Cubic LiRuCd2 from first principles

LiRuCd2 was derived from LiPtGa2 (Fm-3m) by replacing Pt by Ru, then replacing Ga by Cd.

Method
Structure relaxed by PBE in the program VASP. Relaxed separately: the machine-learned potential PET-OMAD-S.

Computing times, on virtual CPUs of a shared server
Method | k-points | One run
PBE (VASP) | 10×10×10 | 46 s on 1 CPU
r2SCAN (VASP) | 10×10×10 | 5.4 min on 1 CPU
PET-OMAD-S | n/a | under 1 s on 1 CPU
One run is the wall time to compute the 4-atom cell from scratch, at fixed geometry with those k-points, plus any analysis of its bands, orbitals and charges, which differs between methods.

The density of states is a broadened average over interpolated bands, and can be 20% or more from the value at the Fermi level itself. The orbitals' densities at the program's own Fermi level add up to more than the PBE density of states. Two such values in three are over 10% too low, and some by half. The Fermi velocity is from interpolated bands, which at times puts it 10 to 20% too low.

Structure
The crystal is cubic, Fm-3m (No. 225), with a = 6.497 Å. Its sites are Li 4b (0, 0, 1/2); Cd 8c (1/4, 1/4, 1/4); Ru 4a (0, 0, 0).

Stability
At 0 K, PBE finds no imaginary vibration at the zone centre. In PBE it is unstable against its elements.

Properties
Property | Method and value
Formation energy (eV/atom) | PBE gives 0.088, PET-OMAD-S gives 0.092
Volume per atom (Å³) | PBE gives 17.14, PET-OMAD-S gives 16.21
Bulk modulus (GPa) | PET-OMAD-S gives 102
Density of states at E_F (states/eV per atom) | PBE gives 0.58
Highest phonon at Γ (cm⁻¹) | PBE gives 317, PET-OMAD-S gives 337
Mean Fermi velocity (10⁵ m/s) | PBE gives 4.3

It has no band gap in PBE, and the states at the Fermi level are mainly Ru d.